Trigonal NaAgGaAlO4 from first principles

NaAgGaAlO4 was derived from Ag2GaAlO4 (P-3m1; itself made from AgGaO2 by substitution) by making a 1 + 1 superlattice of Ag and Na (0001) planes.

Method
VASP relaxed the cell in PBE, with PBE PAW potentials (O, Na_pv, Al, Ga_d, Ag), a 520 eV cutoff, Gaussian smearing of 0.02 eV. That geometry also served for G0W0@PBE (VASP). A copy was also relaxed with the machine-learned potential MACE-MPA-0.

Computing times, on virtual CPUs of a shared server
Method | k-points | One run
PBE (VASP) | 10×10×2 | not given
MS2 (GPAW) | 10×10×2 | 3.9 min on 2 CPUs
HSE06@PBE (GPAW) | 5×5×1 | 54 s on 2 CPUs
G0W0@PBE (VASP) | 5×5×1 | not given
MACE-MPA-0 | n/a | under 1 s on 1 CPU
One run is the wall time to compute the 8-atom cell from scratch, at fixed geometry with those k-points, plus any analysis of its bands, orbitals and charges, which differs between methods.

A machine-learned potential finds that this structure, once disturbed, distorts and gains at least 144 meV per atom. The G0W0@PBE gap is rough, as its k-mesh is coarse.

Properties
Property | PBE | G0W0@PBE | MACE-MPA-0
Band gap (eV) | 0.51 | 1.60 | n/a
Formation energy (eV/atom) | −1.736 | n/a | −1.868
Volume per atom (Å³) | 12.03 | n/a | 12.05
Harmonic-mean electron mass (m_e) | 0.336 | n/a | n/a

In PBE the gap is indirect; the valence edge is mainly Ag d and O p.

Stability
At 0 K, MACE-MPA-0 finds it unstable, with imaginary vibration at the zone centre (down to 122i cm⁻¹).

Structure
The crystal is trigonal (P3m1). Its primitive cell in POSCAR format:
NaAgGaAlO4
1.0
2.9871 0 0
-1.4936 2.5869 0
0 0 12.454
O Al Ga Na Ag
4 1 1 1 1
Direct
0.3333 0.6667 0.424
0.6667 0.3333 0.9155
0.3333 0.6667 0.0832
0.6667 0.3333 0.5774
0 0 0.4991
0 0 0.0007
0.6667 0.3333 0.7467
0.3333 0.6667 0.2534

Al has 6 O at 1.96 to 1.98 Å; Ga has 6 O at 2.01 to 2.02 Å.